Relaxed structures: Hf2TiSe3Te3

In Hf2TiSe3Te3, one Te atom in 12 (site 3 of 3) was replaced by P or As. All runs used one cell of 36 atoms, in which the atoms and the lattice relaxed.

P substituting for Te (site 3 of 3) in Hf2TiSe3Te3 (P3m1), 1 in 12, relaxed in r2SCAN+D3(BJ):
{"group": "P3m1", "cell": {"a": 7.554, "c": 19.403}, "sites": [["Hf", "1b", "1/3", "2/3", 0.3349], ["Hf", "1b", "1/3", "2/3", 0.9917], ["Hf", "3d", 0.333, 0.1665, 0.9922], ["Hf", "3d", 0.3334, 0.1667, 0.3347], ["P", "1a", 0, 0, 0.7354], ["Se", "1a", 0, 0, 0.4144], ["Se", "1c", "2/3", "1/3", 0.2548], ["Se", "1c", "2/3", "1/3", 0.9153], ["Se", "3d", 0.1662, 0.3325, 0.9147], ["Se", "3d", 0.1666, 0.3333, 0.2549], ["Se", "3d", 0.5001, 0.0003, 0.4143], ["Te", "1a", 0, 0, 0.0886], ["Te", "1c", "2/3", "1/3", 0.584], ["Te", "3d", 0.0004, 0.5002, 0.0882], ["Te", "3d", 0.1683, 0.3366, 0.5793], ["Te", "3d", 0.5003, 0.0005, 0.755], ["Ti", "1b", "1/3", "2/3", 0.6686], ["Ti", "3d", 0.3137, 0.1568, 0.6708]]}

P substituting for Te (site 3 of 3) in Hf2TiSe3Te3 (P3m1), 1 in 12, relaxed in rVV10:
{"group": "P3m1", "cell": {"a": 7.643, "c": 19.374}, "sites": [["Hf", "1b", "1/3", "2/3", 0.3352], ["Hf", "1b", "1/3", "2/3", 0.992], ["Hf", "3d", 0.3329, 0.1664, 0.9924], ["Hf", "3d", 0.3334, 0.1667, 0.3347], ["P", "1a", 0, 0, 0.7361], ["Se", "1a", 0, 0, 0.4162], ["Se", "1c", "2/3", "1/3", 0.2532], ["Se", "1c", "2/3", "1/3", 0.9138], ["Se", "3d", 0.1662, 0.3324, 0.9131], ["Se", "3d", 0.1667, 0.3334, 0.2532], ["Se", "3d", 0.5002, 0.0005, 0.4162], ["Te", "1a", 0, 0, 0.0907], ["Te", "1c", "2/3", "1/3", 0.5826], ["Te", "3d", 0.0004, 0.5002, 0.0903], ["Te", "3d", 0.1683, 0.3366, 0.5774], ["Te", "3d", 0.5003, 0.0007, 0.7559], ["Ti", "1b", "1/3", "2/3", 0.6682], ["Ti", "3d", 0.3119, 0.156, 0.6707]]}

As substituting for Te (site 3 of 3) in Hf2TiSe3Te3 (P3m1), 1 in 12, relaxed in r2SCAN+D3(BJ):
{"group": "P3m1", "cell": {"a": 7.56, "c": 19.397}, "sites": [["As", "1a", 0, 0, 0.7415], ["Hf", "1b", "1/3", "2/3", 0.3348], ["Hf", "1b", "1/3", "2/3", 0.9918], ["Hf", "3d", 0.3331, 0.1665, 0.9922], ["Hf", "3d", 0.3334, 0.1667, 0.3347], ["Se", "1a", 0, 0, 0.4143], ["Se", "1c", "2/3", "1/3", 0.2548], ["Se", "1c", "2/3", "1/3", 0.9153], ["Se", "3d", 0.1662, 0.3324, 0.9148], ["Se", "3d", 0.1666, 0.3333, 0.2548], ["Se", "3d", 0.5001, 0.0002, 0.4142], ["Te", "1a", 0, 0, 0.0885], ["Te", "1c", "2/3", "1/3", 0.5826], ["Te", "3d", 0.0001, 0.5, 0.7548], ["Te", "3d", 0.0004, 0.5002, 0.0882], ["Te", "3d", 0.1678, 0.3356, 0.5793], ["Ti", "1b", "1/3", "2/3", 0.6678], ["Ti", "3d", 0.3192, 0.1596, 0.6699]]}

As substituting for Te (site 3 of 3) in Hf2TiSe3Te3 (P3m1), 1 in 12, relaxed in rVV10:
{"group": "P3m1", "cell": {"a": 7.651, "c": 19.364}, "sites": [["As", "1a", 0, 0, 0.7429], ["Hf", "1b", "1/3", "2/3", 0.335], ["Hf", "1b", "1/3", "2/3", 0.992], ["Hf", "3d", 0.333, 0.1665, 0.9925], ["Hf", "3d", 0.3333, 0.1667, 0.3347], ["Se", "1a", 0, 0, 0.4161], ["Se", "1c", "2/3", "1/3", 0.2532], ["Se", "1c", "2/3", "1/3", 0.9139], ["Se", "3d", 0.1662, 0.3323, 0.9132], ["Se", "3d", 0.1667, 0.3334, 0.2532], ["Se", "3d", 0.5002, 0.0003, 0.4161], ["Te", "1a", 0, 0, 0.0907], ["Te", "1c", "2/3", "1/3", 0.5811], ["Te", "3d", 0, 0.5, 0.7557], ["Te", "3d", 0.0004, 0.5002, 0.0903], ["Te", "3d", 0.1677, 0.3354, 0.5773], ["Ti", "1b", "1/3", "2/3", 0.6673], ["Ti", "3d", 0.3187, 0.1593, 0.6695]]}
